Relaxed structures: Co2HfSi2

The amount of In in Co2HfSi2 was varied, by putting it in place of one Hf atom in cells of 45 and 25 atoms. In each cell the atoms and the lattice relaxed.

In substituting for Hf in Co2HfSi2 (I4/mmm), 11.1% In, relaxed in r2SCAN:
{"group": "I4/mmm", "cell": {"a": 11.148, "c": 9.525}, "sites": [["Co", "4d", 0, 0.5, 0.25], ["Co", "16k", 0.1659, 0.3341, 0.25], ["Co", "16n", 0, 0.1671, 0.2442], ["Hf", "8h", 0.1641, 0.1641, 0.5], ["Hf", "8i", 0, 0.335, 0], ["In", "2a", 0, 0, 0], ["Si", "4e", 0, 0, 0.3772], ["Si", "16m", 0.17, 0.17, 0.1224], ["Si", "16n", 0, 0.3318, 0.3779]]}

In substituting for Hf in Co2HfSi2 (I4/mmm), 11.1% In, relaxed in PBEsol:
{"group": "I4/mmm", "cell": {"a": 11.127, "c": 9.496}, "sites": [["Co", "4d", 0, 0.5, 0.25], ["Co", "16k", 0.1658, 0.3342, 0.25], ["Co", "16n", 0, 0.167, 0.244], ["Hf", "8h", 0.1644, 0.1644, 0.5], ["Hf", "8i", 0, 0.335, 0], ["In", "2a", 0, 0, 0], ["Si", "4e", 0, 0, 0.3773], ["Si", "16m", 0.1702, 0.1702, 0.1223], ["Si", "16n", 0, 0.3318, 0.378]]}

In substituting for Hf in Co2HfSi2 (I4/mmm), 11.1% In, relaxed in r2SCAN+rVV10:
{"group": "I4/mmm", "cell": {"a": 11.119, "c": 9.508}, "sites": [["Co", "4d", 0, 0.5, 0.25], ["Co", "16k", 0.1659, 0.3341, 0.25], ["Co", "16n", 0, 0.1671, 0.2442], ["Hf", "8h", 0.1641, 0.1641, 0.5], ["Hf", "8i", 0, 0.335, 0], ["In", "2a", 0, 0, 0], ["Si", "4e", 0, 0, 0.3773], ["Si", "16m", 0.17, 0.17, 0.1222], ["Si", "16n", 0, 0.3318, 0.378]]}

In substituting for Hf in Co2HfSi2 (I4/mmm), 11.1% In, relaxed in HSE06:
{"group": "I4/mmm", "cell": {"a": 11.135, "c": 9.467}, "sites": [["Co", "4d", 0, 0.5, 0.25], ["Co", "16k", 0.1659, 0.3341, 0.25], ["Co", "16n", 0, 0.1671, 0.2436], ["Hf", "8h", 0.1636, 0.1636, 0.5], ["Hf", "8i", 0, 0.3346, 0], ["In", "2a", 0, 0, 0], ["Si", "4e", 0, 0, 0.3756], ["Si", "16m", 0.1701, 0.1701, 0.1239], ["Si", "16n", 0, 0.3316, 0.3764]]}

In substituting for Hf in Co2HfSi2 (I4/mmm), 20% In, relaxed in r2SCAN:
{"group": "I4/m", "cell": {"a": 8.34, "c": 9.502}, "sites": [["Co", "4d", 0, 0.5, 0.25], ["Co", "16i", 0.0987, 0.1996, 0.2426], ["Hf", "8h", 0.1021, 0.7029, 0.5], ["In", "2a", 0, 0, 0], ["Si", "4e", 0, 0, 0.3775], ["Si", "16i", 0.1049, 0.693, 0.123]]}

In substituting for Hf in Co2HfSi2 (I4/mmm), 20% In, relaxed in PBEsol:
{"group": "I4/m", "cell": {"a": 8.329, "c": 9.463}, "sites": [["Co", "4d", 0, 0.5, 0.25], ["Co", "16i", 0.0982, 0.1993, 0.2418], ["Hf", "8h", 0.102, 0.7025, 0.5], ["In", "2a", 0, 0, 0], ["Si", "4e", 0, 0, 0.3775], ["Si", "16i", 0.1057, 0.6924, 0.1231]]}

In substituting for Hf in Co2HfSi2 (I4/mmm), 20% In, relaxed in r2SCAN+rVV10:
{"group": "I4/m", "cell": {"a": 8.317, "c": 9.484}, "sites": [["Co", "4d", 0, 0.5, 0.25], ["Co", "16i", 0.0987, 0.1996, 0.2426], ["Hf", "8h", 0.1021, 0.7028, 0.5], ["In", "2a", 0, 0, 0], ["Si", "4e", 0, 0, 0.3776], ["Si", "16i", 0.1048, 0.693, 0.1228]]}

In substituting for Hf in Co2HfSi2 (I4/mmm), 20% In, relaxed in HSE06:
{"group": "I4/m", "cell": {"a": 8.322, "c": 9.454}, "sites": [["Co", "4d", 0, 0.5, 0.25], ["Co", "16i", 0.0991, 0.1998, 0.2426], ["Hf", "8h", 0.1016, 0.7039, 0.5], ["In", "2a", 0, 0, 0], ["Si", "4e", 0, 0, 0.3762], ["Si", "16i", 0.1045, 0.6932, 0.1245]]}
